Relaxed structures: Ag3In4Sb

In Ag3In4Sb, a fraction x of the Sb atoms was replaced by Bi. Every composition used one cell of 16 atoms with 2 of these sites, and the atoms and the lattice relaxed.

Ag3In4Sb (Pm), relaxed in PBEsol:
{"group": "Pm", "cell": {"a": 5.627, "b": 4.456, "c": 7.334, "beta": 91.49}, "sites": [["Ag", "1a", 0.4765, 0, 0.6864], ["Ag", "1b", 0.7623, 0.5, 0.8158], ["Ag", "1b", 0.9737, 0.5, 0.1868], ["In", "1a", 0.2474, 0, 0.2856], ["In", "1a", 0.6975, 0, 0.0722], ["In", "1b", 0.2677, 0.5, 0.891], ["In", "1b", 0.5929, 0.5, 0.4277], ["Sb", "1a", 0.9821, 0, 0.6346]]}

Ag3In4Bi (Pm), relaxed in PBEsol:
{"group": "Pm", "cell": {"a": 5.746, "b": 4.509, "c": 7.098, "beta": 92.12}, "sites": [["Ag", "1a", 0.4692, 0, 0.7086], ["Ag", "1b", 0.7518, 0.5, 0.8284], ["Ag", "1b", 0.9801, 0.5, 0.2226], ["Bi", "1a", 0.9729, 0, 0.5998], ["In", "1a", 0.2788, 0, 0.2405], ["In", "1a", 0.738, 0, 0.0762], ["In", "1b", 0.2498, 0.5, 0.8882], ["In", "1b", 0.5593, 0.5, 0.4358]]}
